Relaxed structures: CrMn2Ga

Films of CrMn2Ga with (110) faces were cut to different thicknesses. Each has the bulk's composition, and bare surfaces. The in-plane lattice was held at the bulk's, and all atoms relaxed.

CrMn2Ga (P4/mmm), spin-polarized, relaxed in PBEsol (doubtful):
{"group": "P4/mmm", "cell": {"a": 2.837, "c": 5.65}, "sites": [["Cr", "1c", 0.5, 0.5, 0], ["Ga", "1d", 0.5, 0.5, 0.5], ["Mn", "2g", 0, 0, 0.2336]]}

The (110) surface of CrMn2Ga (P4/mmm), 4.0 Å film, spin-polarized, relaxed in r2SCAN:
8
Lattice="5.927 0 0 0 4.4281 0 0 0 15.0058" pbc="T T F"
Cr 0 0 5.925
Ga 2.964 0 5.996
Mn 1.59 2.214 6.622
Mn 4.337 2.214 6.622
Mn 1.59 0 8.384
Mn 4.337 0 8.384
Ga 2.964 2.214 9.01
Cr 0 2.214 9.081

The (110) surface of CrMn2Ga (P4/mmm), 4.0 Å film, spin-polarized, relaxed in PBEsol (doubtful):
8
Lattice="5.6498 0 0 0 4.0116 0 0 0 15.0058" pbc="T T F"
Ga 2.825 0 6.031
Cr 0 0 6.477
Mn 1.411 2.006 6.661
Mn 4.239 2.006 6.661
Mn 1.411 0 8.345
Mn 4.239 0 8.345
Cr 0 2.006 8.529
Ga 2.825 2.006 8.975

The (110) surface of CrMn2Ga (P4/mmm), 6.0 Å film, spin-polarized, relaxed in r2SCAN (doubtful):
12
Lattice="5.927 0 0 0 4.4281 0 0 0 17.0116" pbc="T T F"
Ga 2.964 0 5.994
Cr 0 0 6.131
Mn 1.627 2.214 6.345
Mn 4.3 2.214 6.345
Mn 1.524 0 8.506
Mn 4.403 0 8.506
Cr 0 2.214 8.506
Ga 2.964 2.214 8.506
Mn 1.627 2.214 10.667
Mn 4.3 2.214 10.667
Cr 0 0 10.88
Ga 2.964 0 11.017

The (110) surface of CrMn2Ga (P4/mmm), 6.0 Å film, spin-polarized, relaxed in PBEsol (doubtful):
12
Lattice="5.6498 0 0 0 4.0116 0 0 0 17.0116" pbc="T T F"
Ga 2.825 0 6.032
Cr 0 0 6.494
Mn 1.359 2.006 6.546
Mn 4.291 2.006 6.546
Mn 1.352 0 8.506
Mn 4.298 0 8.506
Cr 0 2.006 8.506
Ga 2.825 2.006 8.506
Cr 0 0 10.518
Mn 1.359 2.006 10.466
Mn 4.291 2.006 10.466
Ga 2.825 0 10.98

The (110) surface of CrMn2Ga (P4/mmm), 8.0 Å film, spin-polarized, relaxed in r2SCAN (doubtful):
16
Lattice="5.927 0 0 0 4.4281 0 0 0 19.0174" pbc="T T F"
Cr 0 0 5.806
Ga 2.964 0 5.873
Mn 1.595 2.214 6.332
Mn 4.332 2.214 6.332
Mn 1.456 0 8.293
Mn 4.471 0 8.293
Cr 0 2.214 8.432
Ga 2.964 2.214 8.558
Ga 2.964 0 10.459
Cr 0 0 10.585
Mn 1.456 2.214 10.724
Mn 4.471 2.214 10.724
Mn 1.595 0 12.685
Mn 4.332 0 12.685
Ga 2.964 2.214 13.145
Cr 0 2.214 13.212

The (110) surface of CrMn2Ga (P4/mmm), 8.0 Å film, spin-polarized, relaxed in PBEsol (doubtful):
16
Lattice="5.6498 0 0 0 4.0116 0 0 0 19.0174" pbc="T T F"
Ga 2.825 0 6.038
Cr 0 0 6.472
Mn 1.372 2.006 6.576
Mn 4.277 2.006 6.576
Mn 1.324 0 8.376
Mn 4.326 0 8.376
Cr 0 2.006 8.51
Ga 2.825 2.006 8.578
Ga 2.825 0 10.439
Cr 0 0 10.507
Mn 1.324 2.006 10.641
Mn 4.326 2.006 10.641
Mn 1.372 0 12.441
Mn 4.277 0 12.441
Cr 0 2.006 12.546
Ga 2.825 2.006 12.979
